Relaxed structures: In3GaTe3Se

A uniaxial stress strained In3GaTe3Se along [100]. Positive strain is tensile. Indices refer to the conventional cell of the ordered crystal (Immm). On the tetragonal axes of the simpler crystal in which Ga and In aren't told apart, [100] is of the type <100>. The atoms and the rest of the lattice relaxed, so that the only stress is the imposed one.

In3GaTe3Se (Immm), unstable to distortion according to a learned potential, relaxed in PBEsol (VASP):
{"group": "Immm", "cell": {"a": 6.005, "b": 6.051, "c": 11.911}, "sites": [["Ga", "2c", 0, 0, 0.5], ["In", "2a", 0, 0, 0], ["In", "4j", 0, 0.5, 0.2612], ["Se", "2b", 0, 0.5, 0.5], ["Te", "2d", 0, 0.5, 0], ["Te", "4i", 0, 0, 0.2541]]}

In3GaTe3Se (Immm), +0.8% uniaxial strain along [100], relaxed in r2SCAN (VASP):
{"group": "Immm", "cell": {"a": 6.117, "b": 6.12, "c": 11.999}, "sites": [["Ga", "2c", 0, 0, 0.5], ["In", "2a", 0, 0, 0], ["In", "4j", 0, 0.5, 0.2384], ["Se", "2d", 0, 0.5, 0], ["Te", "2b", 0, 0.5, 0.5], ["Te", "4i", 0, 0, 0.2529]]}

In3GaTe3Se (Immm), +0.8% uniaxial strain along [100], relaxed in PBEsol (VASP):
{"group": "Immm", "cell": {"a": 6.045, "b": 6.053, "c": 11.892}, "sites": [["Ga", "2c", 0, 0, 0.5], ["In", "2a", 0, 0, 0], ["In", "4j", 0, 0.5, 0.2389], ["Se", "2d", 0, 0.5, 0], ["Te", "2b", 0, 0.5, 0.5], ["Te", "4i", 0, 0, 0.254]]}

In3GaTe3Se (Immm), +1.6% uniaxial strain along [100], relaxed in r2SCAN (VASP):
{"group": "Immm", "cell": {"a": 6.108, "b": 6.169, "c": 11.977}, "sites": [["Ga", "2c", 0, 0, 0.5], ["In", "2a", 0, 0, 0], ["In", "4j", 0, 0.5, 0.2385], ["Se", "2d", 0, 0.5, 0], ["Te", "2b", 0, 0.5, 0.5], ["Te", "4i", 0, 0, 0.2529]]}

In3GaTe3Se (Immm), +1.6% uniaxial strain along [100], relaxed in PBEsol (VASP):
{"group": "Immm", "cell": {"a": 6.037, "b": 6.101, "c": 11.872}, "sites": [["Ga", "2c", 0, 0, 0.5], ["In", "2a", 0, 0, 0], ["In", "4j", 0, 0.5, 0.239], ["Se", "2d", 0, 0.5, 0], ["Te", "2b", 0, 0.5, 0.5], ["Te", "4i", 0, 0, 0.254]]}

In3GaTe3Se (Immm), +2.4% uniaxial strain along [100], relaxed in r2SCAN (VASP):
{"group": "Immm", "cell": {"a": 6.095, "b": 6.217, "c": 11.95}, "sites": [["Ga", "2c", 0, 0, 0.5], ["In", "2a", 0, 0, 0], ["In", "4j", 0, 0.5, 0.2386], ["Se", "2d", 0, 0.5, 0], ["Te", "2b", 0, 0.5, 0.5], ["Te", "4i", 0, 0, 0.2532]]}

In3GaTe3Se (Immm), +2.4% uniaxial strain along [100], relaxed in PBEsol (VASP):
{"group": "Immm", "cell": {"a": 6.026, "b": 6.149, "c": 11.854}, "sites": [["Ga", "2c", 0, 0, 0.5], ["In", "2a", 0, 0, 0], ["In", "4j", 0, 0.5, 0.2391], ["Se", "2d", 0, 0.5, 0], ["Te", "2b", 0, 0.5, 0.5], ["Te", "4i", 0, 0, 0.2542]]}

In3GaTe3Se (Immm), +2.4% uniaxial strain along [100], other dimensions held, relaxed in r2SCAN (VASP):
{"group": "Immm", "cell": {"a": 6.126, "b": 6.217, "c": 12.018}, "sites": [["Ga", "2c", 0, 0, 0.5], ["In", "2a", 0, 0, 0], ["In", "4j", 0, 0.5, 0.2383], ["Se", "2d", 0, 0.5, 0], ["Te", "2b", 0, 0.5, 0.5], ["Te", "4i", 0, 0, 0.2528]]}

In3GaTe3Se (Immm), +2.4% uniaxial strain along [100], other dimensions held, relaxed in PBEsol (VASP):
{"group": "Immm", "cell": {"a": 6.051, "b": 6.149, "c": 11.91}, "sites": [["Ga", "2c", 0, 0, 0.5], ["In", "2a", 0, 0, 0], ["In", "4j", 0, 0.5, 0.2389], ["Se", "2d", 0, 0.5, 0], ["Te", "2b", 0, 0.5, 0.5], ["Te", "4i", 0, 0, 0.2539]]}
